Relaxed structures: La3Pt8Zn

One point defect at a time was put into La3Pt8Zn: La vacancy (next to 1 La, 12 Pt and 3 Zn); Pt-on-La antisite (next to 1 La, 12 Pt and 3 Zn); Pt vacancy (site 3 of 4). The perfect cell has 36 atoms. Its lattice was held, and the atoms relaxed.

La3Pt8Zn (Cm), relaxed in PBEsol:
{"group": "Cm", "cell": {"a": 9.406, "b": 5.431, "c": 9.378, "beta": 109.53}, "sites": [["La", "2a", 0.001, 0, 0.0029], ["La", "2a", 0.0179, 0.5, 0.5537], ["La", "2a", 0.1301, 0, 0.3904], ["Pt", "2a", 0.0689, 0.5, 0.2069], ["Pt", "2a", 0.0707, 0, 0.7088], ["Pt", "2a", 0.3189, 0, 0.9557], ["Pt", "2a", 0.3195, 0.5, 0.4579], ["Pt", "4b", 0.3187, 0.2501, 0.2066], ["Pt", "4b", 0.3188, 0.2482, 0.7085], ["Zn", "2a", 0.1478, 0.5, 0.9435]]}

La3Pt8Zn (Cm), relaxed in r2SCAN:
{"group": "Cm", "cell": {"a": 9.5, "b": 5.485, "c": 9.475, "beta": 109.52}, "sites": [["La", "2a", 0.0006, 0, 0.0021], ["La", "2a", 0.3707, 0.5, 0.6118], ["La", "2a", 0.4803, 0, 0.4407], ["Pt", "2a", 0.1811, 0, 0.5434], ["Pt", "2a", 0.1817, 0.5, 0.0463], ["Pt", "2a", 0.4296, 0.5, 0.2934], ["Pt", "2a", 0.4318, 0, 0.7937], ["Pt", "4b", 0.1812, 0.2507, 0.794], ["Pt", "4b", 0.182, 0.2522, 0.2936], ["Zn", "2a", 0.3479, 0, 0.0435]]}

A neutral La vacancy (next to 1 La, 12 Pt and 3 Zn) in La3Pt8Zn (Cm), 36-atom cell, relaxed in PBEsol:
35
Lattice="-2.7154 -1.5677 -8.8385 0 9.4063 0 8.1461 4.7032 0" pbc="T T T"
La -0.003 3.134 -8.805
La 2.713 7.837 -8.805
Pt -0.048 -0.027 -8.47
Pt 2.76 4.672 -8.467
Pt 5.426 9.461 -8.467
Zn 3.791 2.189 -8.401
Zn 5.43 5.025 -8.4
Zn -1.08 6.893 -8.4
Pt -1.359 -0.785 -6.317
Pt -1.366 3.931 -6.251
Pt 4.075 3.915 -6.31
Pt 2.721 6.258 -6.251
Pt 5.428 10.978 -6.31
Pt -0.006 1.549 -6.248
Pt 1.368 3.924 -6.249
Pt 1.338 8.627 -6.248
Pt 4.082 8.629 -6.249
La 2.685 1.55 -4.907
La 0.004 6.298 -4.904
La 5.456 6.261 -4.904
Pt 5.443 3.143 -4.069
Pt -0.002 3.128 -4.047
Pt 2.708 7.84 -4.047
La 2.732 4.694 -3.457
La 5.431 9.425 -3.457
La -0.006 -0.003 -3.132
Pt 4.061 2.345 -1.872
Pt 0 4.72 -1.866
Pt 4.088 7.046 -1.866
Pt 1.364 2.388 -1.816
Pt 5.402 4.691 -1.821
Pt 1.385 7.036 -1.812
Pt 6.786 7.088 -1.812
Pt 2.75 9.394 -1.816
Pt 6.763 11.739 -1.821

A neutral La vacancy (next to 1 La, 12 Pt and 3 Zn) in La3Pt8Zn (Cm), 36-atom cell, relaxed in r2SCAN:
35
Lattice="-2.7423 -1.5833 -8.9302 0 9.4996 0 8.2269 4.7498 0" pbc="T T T"
La -0.004 3.166 -8.867
La 2.74 7.913 -8.867
Pt -0.06 -0.035 -8.562
Pt 2.801 4.709 -8.553
Pt 5.479 9.571 -8.553
Zn 3.847 2.221 -8.504
Zn 5.483 5.055 -8.502
Zn -1.108 6.971 -8.502
Pt -1.377 -0.795 -6.404
Pt 4.116 3.95 -6.385
Pt 5.479 11.089 -6.385
Pt -0.008 1.56 -6.312
Pt -1.382 3.974 -6.308
Pt 1.383 3.965 -6.305
Pt 2.751 6.316 -6.308
Pt 1.347 8.712 -6.312
Pt 4.126 8.715 -6.305
La 2.706 1.563 -4.995
La 5.518 6.315 -4.99
La 0.001 6.371 -4.99
Pt -0.004 3.154 -4.085
Pt 5.503 3.177 -4.115
Pt 2.73 7.919 -4.085
La 2.76 4.74 -3.484
La 5.486 9.52 -3.484
La -0.005 -0.003 -3.111
Pt 4.097 2.366 -1.904
Pt 0 4.774 -1.891
Pt 4.134 7.112 -1.891
Pt 1.378 2.42 -1.827
Pt 5.45 4.733 -1.833
Pt 1.406 7.104 -1.819
Pt 6.855 7.165 -1.819
Pt 2.785 9.483 -1.827
Pt 6.824 11.853 -1.833

A neutral Pt-on-La antisite (next to 1 La, 12 Pt and 3 Zn) in La3Pt8Zn (Cm), 36-atom cell, relaxed in PBEsol:
36
Lattice="-2.7154 -1.5677 -8.8385 0 9.4063 0 8.1461 4.7032 0" pbc="T T T"
La -0.003 3.135 -8.821
La 2.714 7.836 -8.821
Pt -0.06 -0.035 -8.462
Pt 2.768 4.666 -8.455
Pt 5.425 9.47 -8.455
Zn 3.486 2.013 -8.239
Zn 5.419 5.408 -8.229
Zn -0.753 6.692 -8.229
Pt -1.37 -0.791 -6.301
Pt -0.018 1.553 -6.264
Pt -1.362 3.942 -6.254
Pt 4.078 3.913 -6.28
Pt 2.733 6.256 -6.254
Pt 1.336 8.614 -6.264
Pt 5.428 10.981 -6.28
Pt 1.374 3.914 -6.25
Pt 4.077 8.639 -6.25
La 2.694 1.555 -4.885
La 0.018 6.264 -4.88
La 5.434 6.29 -4.88
Pt 5.437 3.139 -4.053
Pt -0.004 3.133 -4.044
Pt 2.712 7.836 -4.044
La -0.016 -0.009 -3.386
La 2.738 4.691 -3.423
La 5.432 9.432 -3.423
Pt 4.061 2.345 -1.839
Pt 1.35 2.365 -1.818
Pt 0.001 4.715 -1.837
Pt 5.423 4.69 -1.814
Pt 4.084 7.049 -1.837
Pt 1.375 7.053 -1.81
Pt 6.796 7.07 -1.81
Pt 2.723 9.392 -1.818
Pt 6.773 11.757 -1.814
Pt 0.02 0.011 -0.573

A neutral Pt-on-La antisite (next to 1 La, 12 Pt and 3 Zn) in La3Pt8Zn (Cm), 36-atom cell, relaxed in r2SCAN:
36
Lattice="-2.7423 -1.5833 -8.9302 0 9.4996 0 8.2269 4.7498 0" pbc="T T T"
La -0.002 3.168 -8.884
La 2.742 7.914 -8.884
Pt -0.073 -0.042 -8.547
Pt 2.806 4.708 -8.536
Pt 5.48 9.575 -8.536
Zn 3.611 2.085 -8.335
Zn 5.472 5.363 -8.326
Zn -0.847 6.807 -8.326
Pt -1.383 -0.798 -6.362
Pt -0.02 1.566 -6.325
Pt -1.378 3.982 -6.308
Pt 1.39 3.953 -6.304
Pt 4.114 3.954 -6.335
Pt 2.759 6.315 -6.308
Pt 1.346 8.699 -6.325
Pt 4.118 8.727 -6.304
Pt 5.481 11.086 -6.335
La 2.718 1.569 -4.969
La 0.022 6.318 -4.964
La 5.483 6.36 -4.964
Pt -0.005 3.157 -4.081
Pt 5.496 3.173 -4.089
Pt 2.732 7.917 -4.081
La -0.023 -0.013 -3.435
La 2.77 4.735 -3.436
La 5.486 9.531 -3.436
Pt 4.095 2.364 -1.865
Pt 0.002 4.772 -1.866
Pt 4.133 7.115 -1.866
Pt 1.366 2.403 -1.829
Pt 5.465 4.732 -1.821
Pt 1.4 7.115 -1.818
Pt 6.862 7.155 -1.818
Pt 2.764 9.481 -1.829
Pt 6.831 11.867 -1.821
Pt 0.023 0.014 -0.673

A neutral Pt vacancy (site 3 of 4) in La3Pt8Zn (Cm), 36-atom cell, relaxed in PBEsol:
35
Lattice="-2.7154 -1.5677 -8.8385 0 9.4063 0 8.1461 4.7032 0" pbc="T T T"
Pt 2.691 4.731 -8.477
Pt 0.001 9.406 -8.451
Zn 0.02 6.27 -8.39
Zn 5.505 6.294 -8.36
Pt 5.39 9.416 -8.445
Zn 2.733 10.899 -8.35
Pt -1.352 -0.777 -6.27
Pt 0.003 1.563 -6.272
Pt -1.382 3.923 -6.274
Pt 1.352 3.941 -6.267
Pt 4.042 3.933 -6.26
Pt 1.348 8.632 -6.264
Pt 5.417 10.962 -6.255
Pt 2.697 6.265 -6.241
Pt 4.07 8.626 -6.234
La 2.714 1.592 -4.888
La -0.027 6.258 -4.898
La 5.441 6.265 -4.935
Pt 5.419 3.153 -4.051
Pt -0.007 3.136 -4.046
Pt 2.704 7.835 -3.999
La -0.027 0.014 -3.463
La 2.73 4.771 -3.431
La 5.384 9.353 -3.427
Pt 6.787 11.722 -1.871
Pt 1.39 2.373 -1.845
Pt 0.023 4.7 -1.824
Pt 5.432 4.729 -1.808
Pt 6.769 7.041 -1.818
Pt 1.393 7.071 -1.788
Pt 2.72 9.37 -1.809
Pt 4.09 11.741 -1.827
La 2.766 4.732 -0.027
La 0.002 9.403 -0.009
La 5.441 9.353 -0.018
